Relaxed structures: CdZnAl4O8

One point defect at a time was put into CdZnAl4O8: O vacancy (site 2 of 8); O vacancy (site 8 of 8); Al vacancy (site 2 of 4). The perfect cell has 28 atoms. Its lattice was held, and the atoms relaxed.

CdZnAl4O8 (Cm), relaxed in PBEsol (GPAW):
{"group": "Cm", "cell": {"a": 17.506, "b": 3.085, "c": 5.368, "beta": 95.77}, "sites": [["Al", "2a", 0.3243, 0, 0.1056], ["Al", "2a", 0.3248, 0.5, 0.6109], ["Al", "2a", 0.4878, 0, 0.4958], ["Al", "2a", 0.4891, 0.5, 0.9962], ["Cd", "2a", 0.1589, 0, 0.3846], ["O", "2a", 0.0388, 0, 0.3479], ["O", "2a", 0.0481, 0.5, 0.8492], ["O", "2a", 0.2147, 0, 0.0514], ["O", "2a", 0.2183, 0.5, 0.594], ["O", "2a", 0.3277, 0, 0.4396], ["O", "2a", 0.3296, 0.5, 0.9451], ["O", "2a", 0.4379, 0.5, 0.6503], ["O", "2a", 0.4379, 0, 0.1412], ["Zn", "2a", 0.1622, 0.5, 0.8881]]}

A neutral O vacancy (site 2 of 8) in CdZnAl4O8 (Cm), 28-atom cell, relaxed in PBEsol (GPAW):
27
Lattice="0 6.1705 0 0.5894 -3.0852 -5.3354 -8.7524 -1.5426 -0.0809" pbc="T T T"
O -5.572 -1.532 -5.143
Zn -2.221 1.48 -4.923
O -5.385 1.567 -4.905
Zn -2.39 -1.54 -4.775
O -0.207 -1.61 -4.495
O -0.018 1.697 -4.447
O -7.297 -1.557 -3.451
O -3.607 -1.719 -3.256
Al -5.396 -1.579 -3.316
Al -4.805 1.564 -3.234
O -3.049 1.554 -3.125
Al -8.371 -2.917 -2.736
Al -8.305 -0.1 -2.729
O -5.512 0.081 -2.459
O -5.582 2.96 -2.443
O -0.034 3.113 -2.101
Cd -2.713 -0.252 -1.986
O -0.605 0.075 -1.941
Cd -2.39 3.164 -1.825
O -7.607 -0.11 -0.888
O -7.61 3.276 -0.925
Al -5.723 -0.015 -0.606
Al -5.752 3.127 -0.608
Al -8.709 -1.499 -0.231
O -3.929 0.006 -0.241
O -4 3.04 -0.206
Al -8.306 1.608 -0.117

A neutral O vacancy (site 8 of 8) in CdZnAl4O8 (Cm), 28-atom cell, relaxed in PBEsol (GPAW):
27
Lattice="0 6.1705 0 0.5894 -3.0852 -5.3354 -8.7524 -1.5426 -0.0809" pbc="T T T"
Al -8.056 -1.576 -5.408
Al -8.032 1.57 -5.384
O -5.074 -1.474 -5.138
O -5.084 1.47 -5.14
Zn -2.376 -1.388 -4.826
Zn -2.325 1.408 -4.806
O -0.31 -1.559 -4.532
O -0.298 1.557 -4.51
O -7.227 -1.557 -3.565
O -7.215 1.555 -3.557
Al -5.274 -1.537 -3.328
Al -5.259 1.537 -3.328
O -3.406 -1.61 -3.19
O -3.404 1.62 -3.197
Al -8.263 0.015 -2.753
Al -8.327 3.062 -2.786
O -5.404 0 -2.406
O -5.41 3.086 -2.366
Cd -2.556 0.01 -2.079
O -0.461 0.025 -1.887
O -0.505 3.056 -1.907
Cd -2.779 3.089 -1.68
O -7.701 3.076 -0.855
O -7.525 0.001 -0.802
Al -5.96 3.082 -0.698
Al -5.549 -0.003 -0.622
O -3.681 -0.003 -0.266

A neutral Al vacancy (site 2 of 4) in CdZnAl4O8 (Cm), 28-atom cell, spin-polarized, relaxed in PBEsol (GPAW):
27
Lattice="0 6.1705 0 0.5894 -3.0852 -5.3354 -8.7524 -1.5426 -0.0809" pbc="T T T"
Al -8.012 -1.535 -5.4
O -5.099 -1.547 -5.091
O -5.297 1.536 -5.111
Zn -2.32 -1.513 -4.754
Zn -2.298 1.519 -4.742
O -0.437 -1.28 -4.407
O -0.427 1.297 -4.399
O -7.179 -1.538 -3.581
Al -5.314 -1.532 -3.317
O -7.272 1.545 -3.328
Al -5.397 1.527 -3.312
O -3.426 -1.477 -3.179
O -3.493 1.463 -3.225
Al -8.255 3.068 -2.757
Al -8.25 0.027 -2.747
O -5.393 -0.013 -2.372
O -5.359 3.092 -2.412
O -0.426 0.007 -2.074
Cd -2.639 3.049 -2.114
Cd -2.479 0.016 -1.979
O -0.592 3.094 -1.883
O -7.543 0.214 -0.951
O -7.52 2.869 -0.973
Al -5.689 -0.004 -0.623
Al -5.661 3.08 -0.646
O -3.749 3.108 -0.306
O -3.7 -0.018 -0.249
